Monoclinic Ho4Ni2InGe4 from first principles

The starting structure is Materials Project mp-13510.

VASP relaxed the atoms and the lattice in PBE, with PBE PAW potentials (Ni_pv, Ge_d, In_d, Ho_3), a 520 eV cutoff, Gaussian smearing of 0.1 eV and 6×4×6 k-points along the computed cell's own vectors. The spins are collinear and spin–orbit coupling is left out, so no moment has an orbital part. An atom's moment is the part within a sphere round it, so the atoms' moments needn't add up to the cell's.

Computing times, on virtual CPUs of a shared Intel Xeon server
Method | k-points | Work | Runs | Total CPU time
PBE (VASP) | 6×4×6 | 1 cell of 11 atoms, relaxed | 7 | 13 h
A total includes any relaxation, mostly from another method's geometry, and further runs for band edges, spin states, other properties or references, whose cells and meshes can differ.

The 4f electrons of Ho are frozen in the core, as in Ho³⁺, so no computed moment includes theirs. By Hund's rules the free ion has 10 μB, from spin and orbit together, and a crystal's field can lower that. The PBE formation energy is against the pure elements, each relaxed by the same method, and has no fitted corrections. In a test on known compounds, such values lay typically 0.05 eV per atom from measured enthalpies, and over 0.18 in one case of ten. It doesn't show whether the crystal is stable against other compounds.

Property | Method and value
Net spin moment of the 11-atom cell, without the 4f electrons of Ho | PBE gives 0.00 μB
Formation energy | PBE gives −0.780 eV/atom
Volume | PBE gives 19.76 Å³ per atom

In PBE the state given has no atom with a moment of 0.1 μB or more, and no gap or one of under 0.1 eV. Its spins started with sizes of 1.5 μB on Ni. The crystal was first relaxed from a start with parallel spins, and two other patterns of signs were then tried at that geometry. Both ended with much the same moments as the first. An order that wasn't tried may lie lower. The relaxation kept the symmetry of the atoms and their starting spins. Any distortions of under 0.02 Å were then averaged out.

The crystal is monoclinic, C2/m (No. 12), with a = 15.457 Å, b = 4.229 Å, c = 7.020 Å, β = 108.7°. These and the sites are of the conventional cell, and the computed one has 11 atoms.

Element | Site | Position | Spin moment in PBE, without the 4f electrons of Ho (μB)
Ni | 4i | 0.2164, 0, 0.6478 | 0.00
Ge | 4i | 0.0648, 0, 0.6633 | 0.00
Ge | 4i | 0.2043, 0, 0.2737 | 0.00
In | 2a | 0, 0, 0 | 0.00
Ho | 4i | 0.3443, 0, 0.0618 | 0.00
Ho | 4i | 0.5925, 0, 0.3925 | 0.00